Relaxed structures: NaLiTa2O6

In NaLiTa2O6, one Ta atom in 8 (site 2 of 2) was replaced by Sn or W. All runs used one cell of 40 atoms, in which the atoms and the lattice relaxed.

Sn substituting for Ta (site 2 of 2) in NaLiTa2O6 (R3), 1 in 8, spin-polarized, relaxed in PBEsol (VASP):
{"group": "R3", "cell": {"a": 10.706, "c": 13.808}, "sites": [["Li", "3a", 0, 0, 0.7171], ["Li", "9b", 0.1663, 0.3354, 0.0528], ["Na", "3a", 0, 0, 0.2429], ["Na", "9b", 0.0006, 0.5004, 0.2425], ["O", "9b", 0.0271, 0.1729, 0.427], ["O", "9b", 0.032, 0.6691, 0.4304], ["O", "9b", 0.0475, 0.3765, 0.9303], ["O", "9b", 0.0483, 0.877, 0.932], ["O", "9b", 0.1232, 0.6717, 0.9318], ["O", "9b", 0.1363, 0.4685, 0.4301], ["O", "9b", 0.1642, 0.1215, 0.6018], ["O", "9b", 0.165, 0.0316, 0.0962], ["Sn", "3a", 0, 0, 0.5047], ["Ta", "3a", 0, 0, 0.0057], ["Ta", "9b", 0.0001, 0.5, 0.5023], ["Ta", "9b", 0.0035, 0.5011, 0.0079]]}

W substituting for Ta (site 2 of 2) in NaLiTa2O6 (R3), 1 in 8, spin-polarized, relaxed in PBEsol (VASP):
{"group": "R3", "cell": {"a": 10.712, "c": 13.675}, "sites": [["Li", "3a", 0, 0, 0.731], ["Li", "9b", 0.0082, 0.5096, 0.7164], ["Na", "3a", 0, 0, 0.2488], ["Na", "9b", 0.0024, 0.5029, 0.2457], ["O", "9b", 0.0042, 0.7031, 0.7581], ["O", "9b", 0.0408, 0.1652, 0.4289], ["O", "9b", 0.0459, 0.8751, 0.9316], ["O", "9b", 0.0472, 0.374, 0.9337], ["O", "9b", 0.1213, 0.6703, 0.9295], ["O", "9b", 0.1379, 0.4667, 0.431], ["O", "9b", 0.163, 0.1149, 0.5941], ["O", "9b", 0.1636, 0.0265, 0.0967], ["Ta", "3a", 0, 0, 0.0054], ["Ta", "9b", 0.0011, 0.4995, 0.0083], ["Ta", "9b", 0.1666, 0.336, 0.8368], ["W", "3a", 0, 0, 0.5081]]}
